Relaxed structures: BeAu2

In BeAu2, every Au atom was replaced by Cu, Zn or Pd. Each began in the structure of BeAu2, and the atoms and the lattice relaxed within its symmetry.

BeAu2 (I4/mmm), relaxed in r2SCAN (our DFT code):
{"group": "I4/mmm", "cell": {"a": 2.89, "c": 10.303}, "sites": [["Au", "4e", 0, 0, 0.3584], ["Be", "2a", 0, 0, 0]]}

BeAu2 (I4/mmm), relaxed in PBEsol (our DFT code):
{"group": "I4/mmm", "cell": {"a": 2.879, "c": 10.141}, "sites": [["Au", "4e", 0, 0, 0.3577], ["Be", "2a", 0, 0, 0]]}

BeAu2 (I4/mmm), relaxed in AM05 (VASP):
{"group": "I4/mmm", "cell": {"a": 2.873, "c": 10.126}, "sites": [["Au", "4e", 0, 0, 0.3574], ["Be", "2a", 0, 0, 0]]}

BeAu2 (I4/mmm), relaxed in SCAN+rVV10 (VASP):
{"group": "I4/mmm", "cell": {"a": 2.852, "c": 10.203}, "sites": [["Au", "4e", 0, 0, 0.3587], ["Be", "2a", 0, 0, 0]]}

BeAu2 (I4/mmm), relaxed in LAK (VASP):
{"group": "I4/mmm", "cell": {"a": 2.913, "c": 10.829}, "sites": [["Au", "4e", 0, 0, 0.3619], ["Be", "2a", 0, 0, 0]]}

BeAu2 (I4/mmm), relaxed in HSE06 (our DFT code):
{"group": "I4/mmm", "cell": {"a": 2.933, "c": 9.953}, "sites": [["Au", "4e", 0, 0, 0.3578], ["Be", "2a", 0, 0, 0]]}

BeCu2 (I4/mmm), relaxed in r2SCAN (our DFT code):
{"group": "I4/mmm", "cell": {"a": 2.679, "c": 8.502}, "sites": [["Be", "2a", 0, 0, 0], ["Cu", "4e", 0, 0, 0.347]]}

BeCu2 (I4/mmm), relaxed in PBEsol (our DFT code):
{"group": "I4/mmm", "cell": {"a": 2.669, "c": 8.47}, "sites": [["Be", "2a", 0, 0, 0], ["Cu", "4e", 0, 0, 0.3473]]}

BeCu2 (I4/mmm), relaxed in AM05 (VASP):
{"group": "I4/mmm", "cell": {"a": 2.674, "c": 8.47}, "sites": [["Be", "2a", 0, 0, 0], ["Cu", "4e", 0, 0, 0.347]]}

BeCu2 (I4/mmm), relaxed in SCAN+rVV10 (VASP):
{"group": "I4/mmm", "cell": {"a": 2.666, "c": 8.383}, "sites": [["Be", "2a", 0, 0, 0], ["Cu", "4e", 0, 0, 0.3472]]}

BeCu2 (I4/mmm), relaxed in LAK (VASP):
{"group": "I4/mmm", "cell": {"a": 2.713, "c": 8.669}, "sites": [["Be", "2a", 0, 0, 0], ["Cu", "4e", 0, 0, 0.3475]]}

BeCu2 (I4/mmm), relaxed in HSE06 (our DFT code):
{"group": "I4/mmm", "cell": {"a": 2.694, "c": 8.641}, "sites": [["Be", "2a", 0, 0, 0], ["Cu", "4e", 0, 0, 0.348]]}

BeZn2 (I4/mmm), unstable to distortion according to a learned potential, relaxed in PBEsol (our DFT code):
{"group": "I4/mmm", "cell": {"a": 2.587, "c": 10.807}, "sites": [["Be", "2a", 0, 0, 0], ["Zn", "4e", 0, 0, 0.347]]}

BeZn2 (I4/mmm), unstable to distortion according to a learned potential, relaxed in LAK (VASP):
{"group": "I4/mmm", "cell": {"a": 2.647, "c": 10.933}, "sites": [["Be", "2a", 0, 0, 0], ["Zn", "4e", 0, 0, 0.3495]]}

BeZn2 (I4/mmm), unstable to distortion according to a learned potential, relaxed in HSE06 (our DFT code):
{"group": "I4/mmm", "cell": {"a": 2.638, "c": 10.973}, "sites": [["Be", "2a", 0, 0, 0], ["Zn", "4e", 0, 0, 0.3495]]}

BePd2 (I4/mmm), relaxed in r2SCAN (our DFT code):
{"group": "I4/mmm", "cell": {"a": 2.752, "c": 9.801}, "sites": [["Be", "2a", 0, 0, 0], ["Pd", "4e", 0, 0, 0.3562]]}

BePd2 (I4/mmm), relaxed in LAK (VASP):
{"group": "I4/mmm", "cell": {"a": 2.807, "c": 10.054}, "sites": [["Be", "2a", 0, 0, 0], ["Pd", "4e", 0, 0, 0.358]]}

BePd2 (I4/mmm), relaxed in HSE06 (our DFT code):
{"group": "I4/mmm", "cell": {"a": 2.747, "c": 9.823}, "sites": [["Be", "2a", 0, 0, 0], ["Pd", "4e", 0, 0, 0.3572]]}

BeCu2 (I4/mmm), held on the lattice of BeAu2, relaxed in r2SCAN (our DFT code):
{"group": "I4/mmm", "cell": {"a": 2.89, "c": 10.304}, "sites": [["Be", "2a", 0, 0, 0], ["Cu", "4e", 0, 0, 0.3571]]}

BeCu2 (I4/mmm), held on the lattice of BeAu2, relaxed in PBEsol (our DFT code):
{"group": "I4/mmm", "cell": {"a": 2.878, "c": 10.143}, "sites": [["Be", "2a", 0, 0, 0], ["Cu", "4e", 0, 0, 0.3528]]}

BeCu2 (I4/mmm), held on the lattice of BeAu2, relaxed in LAK (VASP):
{"group": "I4/mmm", "cell": {"a": 2.913, "c": 10.835}, "sites": [["Be", "2a", 0, 0, 0], ["Cu", "4e", 0, 0, 0.3721]]}

BeCu2 (I4/mmm), held on the lattice of BeAu2, relaxed in HSE06 (our DFT code):
{"group": "I4/mmm", "cell": {"a": 2.933, "c": 9.953}, "sites": [["Be", "2a", 0, 0, 0], ["Cu", "4e", 0, 0, 0.3555]]}
